Relaxed structures: RbMgCl3

Biaxial strain was applied to RbMgCl3 in the (110) plane. Positive strain is tensile. Indices refer to the conventional cell of the ordered crystal (Pm-3m). The atoms and the rest of the lattice relaxed, so that the only stress is the imposed one.

RbMgCl3 (Pm-3m), relaxed in PBEsol+D3 (GPAW):
{"group": "Pm-3m", "cell": {"a": 4.951}, "sites": [["Cl", "3c", 0, 0.5, 0.5], ["Mg", "1b", 0.5, 0.5, 0.5], ["Rb", "1a", 0, 0, 0]]}

RbMgCl3 (Pm-3m), relaxed in r2SCAN+D4 (our DFT code):
{"group": "Pm-3m", "cell": {"a": 4.988}, "sites": [["Cl", "3c", 0, 0.5, 0.5], ["Mg", "1b", 0.5, 0.5, 0.5], ["Rb", "1a", 0, 0, 0]]}

RbMgCl3 (Pm-3m), relaxed in WC (SIESTA):
{"group": "Pm-3m", "cell": {"a": 5.015}, "sites": [["Cl", "3c", 0, 0.5, 0.5], ["Mg", "1b", 0.5, 0.5, 0.5], ["Rb", "1a", 0, 0, 0]]}

RbMgCl3 (Pm-3m), -1% biaxial strain in the (110) plane, relaxed in r2SCAN (our DFT code):
{"group": "Cmmm", "cell": {"a": 7.008, "b": 7.126, "c": 4.956}, "sites": [["Cl", "2b", 0, 0.5, 0], ["Cl", "4f", 0.25, 0.25, 0.5], ["Mg", "2c", 0, 0.5, 0.5], ["Rb", "2a", 0, 0, 0]]}

RbMgCl3 (Pm-3m), -1% biaxial strain in the (110) plane, relaxed in PBEsol (VASP):
{"group": "Cmmm", "cell": {"a": 6.958, "b": 7.078, "c": 4.92}, "sites": [["Cl", "2b", 0, 0.5, 0], ["Cl", "4f", 0.25, 0.25, 0.5], ["Mg", "2c", 0, 0.5, 0.5], ["Rb", "2a", 0, 0, 0]]}

RbMgCl3 (Pm-3m), -1% biaxial strain in the (110) plane, relaxed in PBEsol+D3 (GPAW):
{"group": "Cmmm", "cell": {"a": 6.932, "b": 7.05, "c": 4.902}, "sites": [["Cl", "2b", 0, 0.5, 0], ["Cl", "4f", 0.25, 0.25, 0.5], ["Mg", "2c", 0, 0.5, 0.5], ["Rb", "2a", 0, 0, 0]]}

RbMgCl3 (Pm-3m), -1% biaxial strain in the (110) plane, relaxed in r2SCAN+D4 (our DFT code):
{"group": "Cmmm", "cell": {"a": 6.983, "b": 7.101, "c": 4.938}, "sites": [["Cl", "2b", 0, 0.5, 0], ["Cl", "4f", 0.25, 0.25, 0.5], ["Mg", "2c", 0, 0.5, 0.5], ["Rb", "2a", 0, 0, 0]]}

RbMgCl3 (Pm-3m), -1% biaxial strain in the (110) plane, relaxed in HSE06 (our DFT code):
{"group": "Cmmm", "cell": {"a": 7.036, "b": 7.155, "c": 4.975}, "sites": [["Cl", "2b", 0, 0.5, 0], ["Cl", "4f", 0.25, 0.25, 0.5], ["Mg", "2c", 0, 0.5, 0.5], ["Rb", "2a", 0, 0, 0]]}

RbMgCl3 (Pm-3m), -1% biaxial strain in the (110) plane, relaxed in WC (SIESTA):
{"group": "Cmmm", "cell": {"a": 7.021, "b": 7.14, "c": 4.965}, "sites": [["Cl", "2b", 0, 0.5, 0], ["Cl", "4f", 0.25, 0.25, 0.5], ["Mg", "2c", 0, 0.5, 0.5], ["Rb", "2a", 0, 0, 0]]}

RbMgCl3 (Pm-3m), -0.5% biaxial strain in the (110) plane, relaxed in r2SCAN (our DFT code):
{"group": "Cmmm", "cell": {"a": 7.044, "b": 7.102, "c": 4.981}, "sites": [["Cl", "2b", 0, 0.5, 0], ["Cl", "4f", 0.25, 0.25, 0.5], ["Mg", "2c", 0, 0.5, 0.5], ["Rb", "2a", 0, 0, 0]]}

RbMgCl3 (Pm-3m), -0.5% biaxial strain in the (110) plane, relaxed in PBEsol (VASP):
{"group": "Cmmm", "cell": {"a": 6.993, "b": 7.053, "c": 4.945}, "sites": [["Cl", "2b", 0, 0.5, 0], ["Cl", "4f", 0.25, 0.25, 0.5], ["Mg", "2c", 0, 0.5, 0.5], ["Rb", "2a", 0, 0, 0]]}

RbMgCl3 (Pm-3m), -0.5% biaxial strain in the (110) plane, relaxed in PBEsol+D3 (GPAW):
{"group": "Cmmm", "cell": {"a": 6.967, "b": 7.026, "c": 4.926}, "sites": [["Cl", "2b", 0, 0.5, 0], ["Cl", "4f", 0.25, 0.25, 0.5], ["Mg", "2c", 0, 0.5, 0.5], ["Rb", "2a", 0, 0, 0]]}

RbMgCl3 (Pm-3m), -0.5% biaxial strain in the (110) plane, relaxed in r2SCAN+D4 (our DFT code):
{"group": "Cmmm", "cell": {"a": 7.018, "b": 7.077, "c": 4.963}, "sites": [["Cl", "2b", 0, 0.5, 0], ["Cl", "4f", 0.25, 0.25, 0.5], ["Mg", "2c", 0, 0.5, 0.5], ["Rb", "2a", 0, 0, 0]]}

RbMgCl3 (Pm-3m), -0.5% biaxial strain in the (110) plane, relaxed in HSE06 (our DFT code):
{"group": "Cmmm", "cell": {"a": 7.071, "b": 7.131, "c": 5.0}, "sites": [["Cl", "2b", 0, 0.5, 0], ["Cl", "4f", 0.25, 0.25, 0.5], ["Mg", "2c", 0, 0.5, 0.5], ["Rb", "2a", 0, 0, 0]]}

RbMgCl3 (Pm-3m), -0.5% biaxial strain in the (110) plane, relaxed in WC (SIESTA):
{"group": "Cmmm", "cell": {"a": 7.057, "b": 7.116, "c": 4.99}, "sites": [["Cl", "2b", 0, 0.5, 0], ["Cl", "4f", 0.25, 0.25, 0.5], ["Mg", "2c", 0, 0.5, 0.5], ["Rb", "2a", 0, 0, 0]]}

RbMgCl3 (Pm-3m), +0.5% biaxial strain in the (110) plane, relaxed in r2SCAN (our DFT code):
{"group": "Cmmm", "cell": {"a": 7.056, "b": 7.114, "c": 5.031}, "sites": [["Cl", "2b", 0, 0.5, 0], ["Cl", "4f", 0.25, 0.25, 0.5], ["Mg", "2c", 0, 0.5, 0.5], ["Rb", "2a", 0, 0, 0]]}

RbMgCl3 (Pm-3m), +0.5% biaxial strain in the (110) plane, relaxed in PBEsol (VASP):
{"group": "Cmmm", "cell": {"a": 7.005, "b": 7.064, "c": 4.995}, "sites": [["Cl", "2b", 0, 0.5, 0], ["Cl", "4f", 0.25, 0.25, 0.5], ["Mg", "2c", 0, 0.5, 0.5], ["Rb", "2a", 0, 0, 0]]}

RbMgCl3 (Pm-3m), +0.5% biaxial strain in the (110) plane, relaxed in PBEsol+D3 (GPAW):
{"group": "Cmmm", "cell": {"a": 6.978, "b": 7.037, "c": 4.976}, "sites": [["Cl", "2b", 0, 0.5, 0], ["Cl", "4f", 0.25, 0.25, 0.5], ["Mg", "2c", 0, 0.5, 0.5], ["Rb", "2a", 0, 0, 0]]}

RbMgCl3 (Pm-3m), +0.5% biaxial strain in the (110) plane, relaxed in r2SCAN+D4 (our DFT code):
{"group": "Cmmm", "cell": {"a": 7.031, "b": 7.089, "c": 5.013}, "sites": [["Cl", "2b", 0, 0.5, 0], ["Cl", "4f", 0.25, 0.25, 0.5], ["Mg", "2c", 0, 0.5, 0.5], ["Rb", "2a", 0, 0, 0]]}

RbMgCl3 (Pm-3m), +0.5% biaxial strain in the (110) plane, relaxed in HSE06 (our DFT code):
{"group": "Cmmm", "cell": {"a": 7.083, "b": 7.142, "c": 5.05}, "sites": [["Cl", "2b", 0, 0.5, 0], ["Cl", "4f", 0.25, 0.25, 0.5], ["Mg", "2c", 0, 0.5, 0.5], ["Rb", "2a", 0, 0, 0]]}

RbMgCl3 (Pm-3m), +0.5% biaxial strain in the (110) plane, relaxed in WC (SIESTA):
{"group": "Cmmm", "cell": {"a": 7.069, "b": 7.127, "c": 5.04}, "sites": [["Cl", "2b", 0, 0.5, 0], ["Cl", "4f", 0.25, 0.25, 0.5], ["Mg", "2c", 0, 0.5, 0.5], ["Rb", "2a", 0, 0, 0]]}

RbMgCl3 (Pm-3m), +1% biaxial strain in the (110) plane, relaxed in r2SCAN (our DFT code):
{"group": "Cmmm", "cell": {"a": 7.034, "b": 7.15, "c": 5.056}, "sites": [["Cl", "2b", 0, 0.5, 0], ["Cl", "4f", 0.25, 0.25, 0.5], ["Mg", "2c", 0, 0.5, 0.5], ["Rb", "2a", 0, 0, 0]]}

RbMgCl3 (Pm-3m), +1% biaxial strain in the (110) plane, relaxed in PBEsol (VASP):
{"group": "Cmmm", "cell": {"a": 6.982, "b": 7.099, "c": 5.02}, "sites": [["Cl", "2b", 0, 0.5, 0], ["Cl", "4f", 0.25, 0.25, 0.5], ["Mg", "2c", 0, 0.5, 0.5], ["Rb", "2a", 0, 0, 0]]}

RbMgCl3 (Pm-3m), +1% biaxial strain in the (110) plane, relaxed in PBEsol+D3 (GPAW):
{"group": "Cmmm", "cell": {"a": 6.956, "b": 7.072, "c": 5.001}, "sites": [["Cl", "2b", 0, 0.5, 0], ["Cl", "4f", 0.25, 0.25, 0.5], ["Mg", "2c", 0, 0.5, 0.5], ["Rb", "2a", 0, 0, 0]]}

RbMgCl3 (Pm-3m), +1% biaxial strain in the (110) plane, relaxed in r2SCAN+D4 (our DFT code):
{"group": "Cmmm", "cell": {"a": 7.009, "b": 7.124, "c": 5.037}, "sites": [["Cl", "2b", 0, 0.5, 0], ["Cl", "4f", 0.25, 0.25, 0.5], ["Mg", "2c", 0, 0.5, 0.5], ["Rb", "2a", 0, 0, 0]]}

RbMgCl3 (Pm-3m), +1% biaxial strain in the (110) plane, relaxed in HSE06 (our DFT code):
{"group": "Cmmm", "cell": {"a": 7.061, "b": 7.178, "c": 5.076}, "sites": [["Cl", "2b", 0, 0.5, 0], ["Cl", "4f", 0.25, 0.25, 0.5], ["Mg", "2c", 0, 0.5, 0.5], ["Rb", "2a", 0, 0, 0]]}

RbMgCl3 (Pm-3m), +1% biaxial strain in the (110) plane, relaxed in WC (SIESTA):
{"group": "Cmmm", "cell": {"a": 7.045, "b": 7.163, "c": 5.065}, "sites": [["Cl", "2b", 0, 0.5, 0], ["Cl", "4f", 0.25, 0.25, 0.5], ["Mg", "2c", 0, 0.5, 0.5], ["Rb", "2a", 0, 0, 0]]}

RbMgCl3 (Pm-3m), +1% biaxial strain in the (110) plane, other dimensions held, relaxed in r2SCAN (our DFT code):
{"group": "Cmmm", "cell": {"a": 7.079, "b": 7.15, "c": 5.056}, "sites": [["Cl", "2b", 0, 0.5, 0], ["Cl", "4f", 0.25, 0.25, 0.5], ["Mg", "2c", 0, 0.5, 0.5], ["Rb", "2a", 0, 0, 0]]}

RbMgCl3 (Pm-3m), +1% biaxial strain in the (110) plane, other dimensions held, relaxed in HSE06 (our DFT code):
{"group": "Cmmm", "cell": {"a": 7.107, "b": 7.178, "c": 5.076}, "sites": [["Cl", "2b", 0, 0.5, 0], ["Cl", "4f", 0.25, 0.25, 0.5], ["Mg", "2c", 0, 0.5, 0.5], ["Rb", "2a", 0, 0, 0]]}

RbMgCl3 (Pm-3m), +1% biaxial strain in the (110) plane, other dimensions held, relaxed in WC (SIESTA):
{"group": "Cmmm", "cell": {"a": 7.092, "b": 7.163, "c": 5.065}, "sites": [["Cl", "2b", 0, 0.5, 0], ["Cl", "4f", 0.25, 0.25, 0.5], ["Mg", "2c", 0, 0.5, 0.5], ["Rb", "2a", 0, 0, 0]]}
